Relaxed structures: Li14Mn2O9

In Li14Mn2O9, a fraction x of the Mn atoms was replaced by Cu. Every composition used one cell of 25 atoms with 2 of these sites, and the atoms and the lattice relaxed.

Li14Mn2O9 (P-3), spin-polarized, relaxed in r2SCAN:
{"group": "P-3", "cell": {"a": 5.794, "c": 7.98}, "sites": [["Li", "2c", 0, 0, 0.2604], ["Li", "6g", 0.0608, 0.3721, 0.5854], ["Li", "6g", 0.0609, 0.7024, 0.9055], ["Mn", "2d", "1/3", "2/3", 0.253], ["O", "1a", 0, 0, 0], ["O", "2d", "1/3", "2/3", 0.0061], ["O", "6g", 0.0215, 0.3311, 0.3415]]}

Li14Cu2O9 (P-3), spin-polarized, relaxed in PBEsol:
{"group": "P-3", "cell": {"a": 5.72, "c": 7.879}, "sites": [["Cu", "2d", "1/3", "2/3", 0.2573], ["Li", "2c", 0, 0, 0.2556], ["Li", "6g", 0.0414, 0.6856, 0.9071], ["Li", "6g", 0.0539, 0.3716, 0.5903], ["O", "1a", 0, 0, 0], ["O", "2d", "1/3", "2/3", 0.0117], ["O", "6g", 0.0243, 0.3324, 0.3414]]}
